Cd6S3Te2Se (P31m)

This crystal was built from Cd2SSe (P3m1; itself made from CdSe by substitution) by replacing 66.7% of the Se by Te in an ordered pattern.

Method
We optimised the atoms and lattice with plane-wave PBE, keeping the symmetry. We then ran the hybrid HSE03 on the result. For comparison we relaxed it with the machine-learned potential PET-OMat-S+D3(BJ).

Computing times, on virtual CPUs of a shared Intel Xeon (Granite Rapids) server
Method | k-points | One run
PBE | 4×4×4 | 2.4 min on 1 CPU
HSE03 | 2×2×2 | 2.9 min on 2 CPUs
PET-OMat-S+D3(BJ) | n/a | under 1 s on 1 CPU
One run is the wall time to compute the 12-atom cell from scratch, at fixed geometry with those k-points, plus any analysis of its bands, orbitals and charges, which differs between methods.

Spin-orbit coupling is left out of the properties listed below, though the crystal holds Te. The formation energy's elemental references include the S8 molecule.

Properties
Property | Method and value
Band gap (eV) | PBE gives 0.30, HSE03 gives 0.98
Formation energy (eV/atom) | PBE gives −0.553, PET-OMat-S+D3(BJ) gives −0.521
Volume per atom (Å³) | PBE gives 29.84, PET-OMat-S+D3(BJ) gives 28.76
Bulk modulus (GPa) | PBE gives 44, PET-OMat-S+D3(BJ) gives 49

In PBE the gap is direct in this ordered cell; the valence edge is mainly Te p and Se p.

Stability
At 0 K, PBE finds no imaginary vibration at the zone centre.

Structure
The crystal is trigonal (P31m). Its primitive cell in POSCAR format:
Cd6S3Te2Se
1.0
0 0 7.1778
0 7.5903 0
-6.5734 -3.7951 0
S Te Se Cd
3 2 1 6
Direct
0.3788 0.0046 0.6667
0.3788 0.3333 0.3379
0.3788 0.6621 0.9954
0.8711 0 0
0.8711 0.6667 0.3333
0.8712 0.3333 0.6667
0.4734 0 0
0.4941 0.3333 0.6667
0.4734 0.6667 0.3333
0.0215 0.0152 0.6667
0.0215 0.3333 0.3485
0.0215 0.6515 0.9848